Relaxed structures: SrSeO3

Films of SrSeO3 with (100) faces were cut to different thicknesses. Each has the bulk's composition, and bare surfaces. The in-plane lattice was held at the bulk's, and all atoms relaxed.

SrSeO3 (P21/m), relaxed in r2SCAN (VASP):
{"group": "P2_1/m", "cell": {"a": 4.469, "b": 5.487, "c": 6.555, "beta": 107.19}, "sites": [["O", "2e", 0.1709, 0.75, 0.1096], ["O", "4f", 0.3223, 0.01, 0.6712], ["Se", "2e", 0.4327, 0.25, 0.8433], ["Sr", "2e", 0.1568, 0.25, 0.3003]]}

The (100) surface of SrSeO3 (P21/m), 4.2 Å film, relaxed in r2SCAN (VASP):
10
Lattice="5.4866 0 0 0 6.5548 0 0 0 15.8869" pbc="T T F"
O 1.372 5.815 6.649
Sr 4.115 4.853 6.874
O 2.815 2.681 7.034
O 5.415 2.681 7.034
Se 4.115 1.721 7.576
Se 1.372 6.154 8.311
O 0.072 5.193 8.853
O 2.671 5.193 8.853
Sr 1.372 3.022 9.013
O 4.115 2.059 9.238

The (100) surface of SrSeO3 (P21/m), 4.2 Å film, relaxed in PBEsol (GPAW):
10
Lattice="5.4806 0 0 0 6.5284 0 0 0 15.8869" pbc="T T F"
O 1.37 5.757 6.581
Sr 4.11 4.791 6.874
O 2.805 2.65 7.069
O 5.416 2.65 7.069
Se 4.11 1.699 7.649
Se 1.37 6.144 8.238
O 0.065 5.192 8.818
O 2.675 5.192 8.818
Sr 1.37 3.052 9.013
O 4.11 2.085 9.306

The (100) surface of SrSeO3 (P21/m), 8.4 Å film, relaxed in r2SCAN (VASP):
20
Lattice="5.4866 0 0 0 6.5548 0 0 0 20.1009" pbc="T T F"
O 1.372 5.672 6.488
Sr 4.115 4.764 6.781
O 2.818 2.682 7.204
O 5.412 2.682 7.204
Se 4.115 1.657 7.586
Se 1.372 6.231 8.086
O 0.055 5.344 8.741
O 2.688 5.344 8.741
O 4.115 1.701 9.29
Sr 1.372 3.043 9.348
O 1.372 0.938 10.811
Sr 4.115 6.152 10.753
O 2.798 3.85 11.36
O 5.432 3.85 11.36
Se 4.115 2.963 12.015
Se 1.372 0.982 12.515
O 0.074 6.512 12.897
O 2.669 6.512 12.897
Sr 1.372 4.43 13.32
O 4.115 3.522 13.613

The (100) surface of SrSeO3 (P21/m), 8.4 Å film, relaxed in PBEsol (GPAW):
20
Lattice="5.4806 0 0 0 6.5284 0 0 0 20.1009" pbc="T T F"
O 1.37 5.635 6.486
Sr 4.11 4.714 6.82
O 2.807 2.657 7.231
O 5.414 2.657 7.231
Se 4.11 1.63 7.63
Se 1.37 6.208 8.085
O 0.046 5.315 8.75
O 2.694 5.315 8.75
O 4.11 1.692 9.341
Sr 1.37 3.043 9.354
Sr 4.11 6.114 10.747
O 1.37 0.937 10.76
O 2.786 3.842 11.351
O 5.435 3.842 11.351
Se 4.11 2.949 12.016
Se 1.37 0.999 12.471
O 0.067 6.501 12.87
O 2.674 6.501 12.87
Sr 1.37 4.443 13.281
O 4.11 3.522 13.615

The (100) surface of SrSeO3 (P21/m), 12.6 Å film, relaxed in r2SCAN (VASP):
30
Lattice="5.4866 0 0 0 6.5548 0 0 0 24.3149" pbc="T T F"
O 1.372 5.666 6.461
Sr 4.115 4.762 6.748
O 2.815 2.682 7.177
O 5.415 2.682 7.177
Se 4.115 1.657 7.548
Se 1.372 6.22 8.061
O 0.054 5.329 8.711
O 2.689 5.329 8.711
O 4.115 1.695 9.253
Sr 1.372 3.054 9.345
Sr 4.115 6.127 10.725
O 1.372 0.841 10.753
O 2.801 3.885 11.391
O 5.429 3.885 11.391
Se 4.115 2.905 11.871
Se 1.372 1.055 12.444
O 0.058 0.074 12.924
O 2.686 0.074 12.924
O 4.115 3.118 13.562
Sr 1.372 4.387 13.59
Sr 4.115 0.905 14.97
O 1.372 2.264 15.062
O 2.797 5.185 15.604
O 5.432 5.185 15.604
Se 4.115 4.293 16.254
Se 1.372 2.302 16.767
O 0.072 1.277 17.138
O 2.671 1.277 17.138
Sr 1.372 5.752 17.567
O 4.115 4.847 17.854

The (100) surface of SrSeO3 (P21/m), 12.6 Å film, relaxed in PBEsol (GPAW):
30
Lattice="5.4806 0 0 0 6.5284 0 0 0 24.3149" pbc="T T F"
O 1.37 5.632 6.483
Sr 4.11 4.71 6.812
O 2.805 2.656 7.233
O 5.416 2.656 7.233
Se 4.11 1.629 7.621
Se 1.37 6.197 8.085
O 0.045 5.3 8.745
O 2.696 5.3 8.745
O 4.11 1.684 9.333
Sr 1.37 3.054 9.377
O 1.37 0.851 10.731
Sr 4.11 6.085 10.744
O 2.79 3.868 11.405
O 5.431 3.868 11.405
Se 4.11 2.877 11.885
Se 1.37 1.066 12.43
O 0.05 0.075 12.91
O 2.69 0.075 12.91
O 4.11 3.092 13.584
Sr 1.37 4.387 13.571
Sr 4.11 0.889 14.938
O 1.37 2.259 14.982
O 2.785 5.171 15.57
O 5.436 5.171 15.57
Se 4.11 4.274 16.23
Se 1.37 2.314 16.694
O 0.064 1.287 17.082
O 2.676 1.287 17.082
Sr 1.37 5.761 17.503
O 4.11 4.839 17.831

The (100) surface of SrSeO3 (P21/m), 16.9 Å film, relaxed in r2SCAN (VASP):
40
Lattice="5.4866 0 0 0 6.5548 0 0 0 28.5289" pbc="T T F"
O 1.372 5.662 6.427
Sr 4.115 4.757 6.715
O 2.815 2.678 7.149
O 5.415 2.678 7.149
Se 4.115 1.654 7.52
Se 1.372 6.216 8.027
O 0.054 5.325 8.678
O 2.689 5.325 8.678
O 4.115 1.693 9.225
Sr 1.372 3.051 9.316
O 1.372 0.831 10.72
Sr 4.115 6.123 10.691
O 2.799 3.885 11.362
O 5.431 3.885 11.362
Se 4.115 2.906 11.836
Se 1.372 1.044 12.412
O 0.057 0.061 12.891
O 2.686 0.061 12.891
O 4.115 3.121 13.528
Sr 1.372 4.399 13.59
Sr 4.115 0.88 14.939
O 1.372 2.157 15.001
O 2.801 5.218 15.638
O 5.429 5.218 15.638
Se 4.115 4.235 16.117
Se 1.372 2.373 16.693
O 0.055 1.393 17.167
O 2.688 1.393 17.167
O 4.115 4.447 17.809
Sr 1.372 5.711 17.838
Sr 4.115 2.228 19.213
O 1.372 3.586 19.304
O 2.797 6.509 19.851
O 5.433 6.509 19.851
Se 4.115 5.618 20.502
Se 1.372 3.625 21.009
O 0.072 2.6 21.38
O 2.671 2.6 21.38
Sr 1.372 0.522 21.814
O 4.115 6.172 22.102

The (100) surface of SrSeO3 (P21/m), 16.9 Å film, relaxed in PBEsol (GPAW):
40
Lattice="5.4806 0 0 0 6.5284 0 0 0 28.5289" pbc="T T F"
O 1.37 5.633 6.478
Sr 4.11 4.71 6.808
O 2.805 2.656 7.23
O 5.416 2.656 7.23
Se 4.11 1.63 7.618
Se 1.37 6.197 8.081
O 0.045 5.299 8.74
O 2.696 5.299 8.74
O 4.11 1.686 9.33
Sr 1.37 3.053 9.375
O 1.37 0.845 10.726
Sr 4.11 6.083 10.738
O 2.788 3.869 11.403
O 5.433 3.869 11.403
Se 4.11 2.879 11.875
Se 1.37 1.057 12.426
O 0.05 0.061 12.903
O 2.691 0.061 12.903
O 4.11 3.093 13.575
Sr 1.37 4.397 13.596
Sr 4.11 0.861 14.933
O 1.37 2.164 14.954
O 2.79 5.196 15.626
O 5.431 5.196 15.626
Se 4.11 4.201 16.103
Se 1.37 2.379 16.654
O 0.047 1.388 17.126
O 2.693 1.388 17.126
O 4.11 4.413 17.803
Sr 1.37 5.702 17.791
Sr 4.11 2.205 19.154
O 1.37 3.572 19.199
O 2.785 6.487 19.789
O 5.436 6.487 19.789
Se 4.11 5.589 20.448
Se 1.37 3.628 20.911
O 0.064 2.601 21.299
O 2.676 2.601 21.299
Sr 1.37 0.548 21.721
O 4.11 6.153 22.051
